Relaxed structures: TiNbN2

Films of TiNbN2 with (001) faces were cut to different thicknesses. Each has the bulk's composition, and bare surfaces. The in-plane lattice was held at the bulk's, and all atoms relaxed.

The (001) surface of TiNbN2 (I41/amd), 4.3 Å film, relaxed in PBEsol (VASP):
8
Lattice="4.2998 0 0 0 4.2998 0 0 0 15.236" pbc="T T F"
N 0 0 6.435
N 2.15 2.15 6.466
Nb 2.15 0 6.663
Ti 0 2.15 6.674
Nb 0 0 8.573
Ti 2.15 2.15 8.562
N 2.15 0 8.801
N 0 2.15 8.77

The (001) surface of TiNbN2 (I41/amd), 10.7 Å film, relaxed in PBEsol (VASP):
20
Lattice="4.2998 0 0 0 4.2998 0 0 0 21.68" pbc="T T F"
N 0 0 6.413
N 2.15 2.15 6.469
Nb 2.15 0 6.701
Ti 0 2.15 6.689
Nb 0 0 8.699
N 0 2.15 8.662
Ti 2.15 2.15 8.684
N 2.15 0 8.757
Ti 2.15 0 10.84
Nb 0 2.15 10.84
N 2.15 2.15 10.803
N 0 0 10.877
N 2.15 0 12.923
Ti 0 0 12.995
N 0 2.15 13.018
Nb 2.15 2.15 12.981
Nb 2.15 0 14.978
Ti 0 2.15 14.991
N 0 0 15.211
N 2.15 2.15 15.267
